Relaxed structures: BaCaRuAlO6

In BaCaRuAlO6, every Al atom was replaced by B, Ga or In. Each began in the structure of BaCaRuAlO6, and the atoms and the lattice relaxed within its symmetry.

BaCaRuAlO6 (F-43m), spin-polarized, not the ground state, relaxed in rVV10 (VASP):
{"group": "F-43m", "cell": {"a": 7.84}, "sites": [["Al", "4a", 0, 0, 0], ["Ba", "4c", 0.25, 0.25, 0.25], ["Ca", "4d", 0.25, 0.25, 0.75], ["O", "24f", 0, 0, 0.2466], ["Ru", "4b", 0, 0, 0.5]]}

BaCaRuBO6 (F-43m), spin-polarized, not the ground state, unstable to distortion according to a learned potential, relaxed in PBEsol (our DFT code) (doubtful):
{"group": "F-43m", "cell": {"a": 7.448}, "sites": [["B", "4a", 0, 0, 0], ["Ba", "4c", 0.25, 0.25, 0.25], ["Ca", "4d", 0.25, 0.25, 0.75], ["O", "24f", 0, 0, 0.2344], ["Ru", "4b", 0, 0, 0.5]]}

BaCaRuBO6 (F-43m), spin-polarized, not the ground state, unstable to distortion according to a learned potential, relaxed in r2SCAN (our DFT code):
{"group": "F-43m", "cell": {"a": 7.515}, "sites": [["B", "4a", 0, 0, 0], ["Ba", "4c", 0.25, 0.25, 0.25], ["Ca", "4d", 0.25, 0.25, 0.75], ["O", "24f", 0, 0, 0.2363], ["Ru", "4b", 0, 0, 0.5]]}

BaCaRuBO6 (F-43m), spin-polarized, not the ground state, unstable to distortion according to a learned potential, relaxed in rVV10 (VASP):
{"group": "F-43m", "cell": {"a": 7.603}, "sites": [["B", "4a", 0, 0, 0], ["Ba", "4c", 0.25, 0.25, 0.25], ["Ca", "4d", 0.25, 0.25, 0.75], ["O", "24f", 0, 0, 0.2346], ["Ru", "4b", 0, 0, 0.5]]}

BaCaRuGaO6 (F-43m), spin-polarized, not the ground state, unstable to distortion according to a learned potential, relaxed in PBEsol (our DFT code):
{"group": "F-43m", "cell": {"a": 7.817}, "sites": [["Ba", "4c", 0.25, 0.25, 0.25], ["Ca", "4d", 0.25, 0.25, 0.75], ["Ga", "4a", 0, 0, 0], ["O", "24f", 0, 0, 0.2515], ["Ru", "4b", 0, 0, 0.5]]}

BaCaRuGaO6 (F-43m), spin-polarized, not the ground state, unstable to distortion according to a learned potential, relaxed in r2SCAN (our DFT code):
{"group": "F-43m", "cell": {"a": 7.847}, "sites": [["Ba", "4c", 0.25, 0.25, 0.25], ["Ca", "4d", 0.25, 0.25, 0.75], ["Ga", "4a", 0, 0, 0], ["O", "24f", 0, 0, 0.2514], ["Ru", "4b", 0, 0, 0.5]]}

BaCaRuGaO6 (F-43m), spin-polarized, not the ground state, unstable to distortion according to a learned potential, relaxed in rVV10 (VASP):
{"group": "F-43m", "cell": {"a": 7.961}, "sites": [["Ba", "4c", 0.25, 0.25, 0.25], ["Ca", "4d", 0.25, 0.25, 0.75], ["Ga", "4a", 0, 0, 0], ["O", "24f", 0, 0, 0.2514], ["Ru", "4b", 0, 0, 0.5]]}

BaCaRuInO6 (F-43m), spin-polarized, not the ground state, unstable to distortion according to a learned potential, relaxed in PBEsol (our DFT code):
{"group": "F-43m", "cell": {"a": 8.076}, "sites": [["Ba", "4c", 0.25, 0.25, 0.25], ["Ca", "4d", 0.25, 0.25, 0.75], ["In", "4a", 0, 0, 0], ["O", "24f", 0, 0, 0.2607], ["Ru", "4b", 0, 0, 0.5]]}

BaCaRuInO6 (F-43m), spin-polarized, not the ground state, unstable to distortion according to a learned potential, relaxed in r2SCAN (our DFT code):
{"group": "F-43m", "cell": {"a": 8.106}, "sites": [["Ba", "4c", 0.25, 0.25, 0.25], ["Ca", "4d", 0.25, 0.25, 0.75], ["In", "4a", 0, 0, 0], ["O", "24f", 0, 0, 0.2607], ["Ru", "4b", 0, 0, 0.5]]}

BaCaRuInO6 (F-43m), spin-polarized, not the ground state, unstable to distortion according to a learned potential, relaxed in rVV10 (VASP):
{"group": "F-43m", "cell": {"a": 8.212}, "sites": [["Ba", "4c", 0.25, 0.25, 0.25], ["Ca", "4d", 0.25, 0.25, 0.75], ["In", "4a", 0, 0, 0], ["O", "24f", 0, 0, 0.2604], ["Ru", "4b", 0, 0, 0.5]]}

BaCaRuInO6 (F-43m), held on the lattice of BaCaRuAlO6, spin-polarized, relaxed in HSE06 (our DFT code):
{"group": "F-43m", "cell": {"a": 7.722}, "sites": [["Ba", "4c", 0.25, 0.25, 0.25], ["Ca", "4d", 0.25, 0.25, 0.75], ["In", "4a", 0, 0, 0], ["O", "24f", 0, 0, 0.2595], ["Ru", "4b", 0, 0, 0.5]]}

BaCaRuInO6 (F-43m), held on the lattice of BaCaRuAlO6, spin-polarized, relaxed in PBEsol (our DFT code):
{"group": "F-43m", "cell": {"a": 7.711}, "sites": [["Ba", "4c", 0.25, 0.25, 0.25], ["Ca", "4d", 0.25, 0.25, 0.75], ["In", "4a", 0, 0, 0], ["O", "24f", 0, 0, 0.2589], ["Ru", "4b", 0, 0, 0.5]]}

BaCaRuInO6 (F-43m), held on the lattice of BaCaRuAlO6, spin-polarized, relaxed in r2SCAN (our DFT code):
{"group": "F-43m", "cell": {"a": 7.748}, "sites": [["Ba", "4c", 0.25, 0.25, 0.25], ["Ca", "4d", 0.25, 0.25, 0.75], ["In", "4a", 0, 0, 0], ["O", "24f", 0, 0, 0.2588], ["Ru", "4b", 0, 0, 0.5]]}

BaCaRuInO6 (F-43m), held on the lattice of BaCaRuAlO6, spin-polarized, relaxed in rVV10 (VASP):
{"group": "F-43m", "cell": {"a": 7.84}, "sites": [["Ba", "4c", 0.25, 0.25, 0.25], ["Ca", "4d", 0.25, 0.25, 0.75], ["In", "4a", 0, 0, 0], ["O", "24f", 0, 0, 0.2587], ["Ru", "4b", 0, 0, 0.5]]}
